Trigonal BaNiZnBr6 from first principles

This crystal was derived from BaMnZnF6 (P312) by replacing Mn by Ni, then replacing F by Br.

Method
r2SCAN: meta-GGA DFT (our DFT code), gave the structure
HSE06: hybrid DFT (our DFT code), relaxed for itself
PBEsol: plane-wave DFT (our DFT code), relaxed for itself

Computing times, on virtual CPUs of a shared AMD EPYC server
Method | k-points | One run
r2SCAN (our DFT code) | 4×4×4 | 1.9 min on 1 CPU
PBEsol (our DFT code) | 4×4×4 | 69 s on 1 CPU
r2SCAN+rVV10 (VASP) | 4×4×4 | not given
TASK (VASP) | 4×4×4 | not given
RS-DDH (VASP) | 3×3×2 | not given
HSE06 (our DFT code) | 4×4×4 | 1.8 min on 4 CPUs
PBEsol+DMFT (w2dynamics) | 6×6×6 | not given
One run is the wall time to compute the 9-atom cell from scratch, at fixed geometry with those k-points, plus any analysis of its bands, orbitals and charges, which differs between methods. One run of RS-DDH (VASP) leaves out the run for its permittivity. DMFT's k-points and times are for primitive cells, which can have fewer atoms, and one run covers its bands and all the iterations of its loop.

The formation energy's elemental references include the Br2 molecule. Bulk BaNiZnBr6 was computed with parallel spins. At its relaxed geometry under PBEsol, the lower of two antiparallel starts ends within 15 meV per magnetic atom, so the true order is left open.

Structure
The crystal is trigonal (P312). Its primitive cell in POSCAR format:
BaNiZnBr6
1.0
6.7554 0 0
-3.3777 5.8503 0
0 0 6.9918
Br Ni Zn Ba
6 1 1 1
Direct
0.9938 0.3695 0.2895
0.6305 0.6242 0.2895
0.3758 0.0062 0.2895
0.6305 0.0062 0.7105
0.3758 0.3695 0.7105
0.9938 0.6242 0.7105
0.6667 0.3333 0.5
0.3333 0.6667 0.5
0 0 0

Properties
Property | r2SCAN | HSE06 | PBEsol
Band gap (eV) | 2.17 | 3.67 | 1.00
Formation energy (eV/atom) | −1.461 | −1.462 | −1.212
Spin moment per atom (μB) | 0.22 | 0.22 | 0.22
Volume per atom (Å³) | 30.70 | 31.04 | 29.40
Bulk modulus (GPa) | n/a | 30 | 32
Harmonic-mean electron mass (m_e) | n/a | n/a | 2.641

In r2SCAN the conduction edge is mainly Ni d. Dynamical mean-field theory (PBEsol+DMFT in w2dynamics; U = 8.9 eV and J = 0.93 eV on Ni d; a static U of 3 eV on Br p) describes the paramagnet at 600 K. Such results depend on U and J, and a gap is typically 0.6 eV off. The paramagnet is an insulator, whose states are 44% Ni d just below the gap and 18% just above. It has a gap of about 3.9 eV and unscreened d moments of up to 1.9 μB.

Stability
At 0 K, r2SCAN finds no imaginary vibration at the zone centre.